Relaxed structures: GeSn2N4

In GeSn2N4, one N atom in 16 (site 8 of 8) was replaced by C or S. All runs used one cell of 28 atoms, in which the atoms and the lattice relaxed.

C substituting for N (site 8 of 8) in GeSn2N4 (Pm), 1 in 16, spin-polarized, relaxed in PBE (VASP):
28
Lattice="-0.0022 -6.7252 -0.0024 8.7008 0.0028 -0.0822 4.2822 3.3666 7.4931" pbc="T T T"
C 5.776 0.009 0.045
N 5.674 -3.354 0.08
Sn 5.73 -5.018 1.217
Sn 5.732 -1.692 1.217
Ge 2.517 -5.047 1.838
Ge 2.519 -1.676 1.839
N 7.51 -5.044 2.223
N 7.509 -1.674 2.229
N 1.688 -3.36 2.325
N 1.683 0.002 2.312
N 4.218 -5.026 2.588
N 4.22 -1.694 2.588
Sn 8.397 -3.359 2.88
Sn 8.404 0.004 2.908
Ge 4.597 -1.667 4.405
Ge 4.597 1.677 4.407
N 5.454 -3.358 4.866
N 8.617 -3.436 4.902
N 8.659 -0.071 4.929
N 5.489 0.005 4.875
N 11.659 -1.659 5.174
N 11.659 1.677 5.177
Sn 10.58 -3.353 5.508
Sn 10.586 0.009 5.618
Sn 7.044 -3.358 6.243
Sn 7.1 0.005 6.271
N 7.028 -1.686 7.455
N 7.025 1.696 7.456

S substituting for N (site 8 of 8) in GeSn2N4 (Pm), 1 in 16, relaxed in PBE (VASP):
28
Lattice="0 -6.7955 0 8.8711 0 0.0997 4.5199 3.3977 7.5469" pbc="T T T"
N 2.622 -5.091 0.074
N 2.622 -1.705 0.074
N 5.811 -3.398 0.244
Sn 5.992 -5.008 1.454
Sn 5.992 -1.787 1.454
Ge 2.693 -5.139 1.951
Ge 2.693 -1.657 1.951
N 7.89 -5.147 2.174
N 7.89 -1.649 2.174
N 1.886 0 2.521
N 1.884 -3.398 2.637
N 4.407 -5.083 2.726
N 4.407 -1.712 2.726
Sn 8.593 -3.398 2.943
Sn 8.709 0 3.088
Ge 4.787 -1.678 4.568
Ge 4.787 1.678 4.568
N 5.672 -3.398 4.961
N 8.805 -3.398 4.971
N 5.69 0 5.004
Sn 10.886 -3.398 5.053
N 8.901 0 5.13
N 11.974 -1.701 5.459
N 11.974 1.701 5.459
Sn 10.864 0 5.783
Sn 7.247 -3.398 6.397
Sn 7.278 0 6.435
S 10 -3.398 7.525
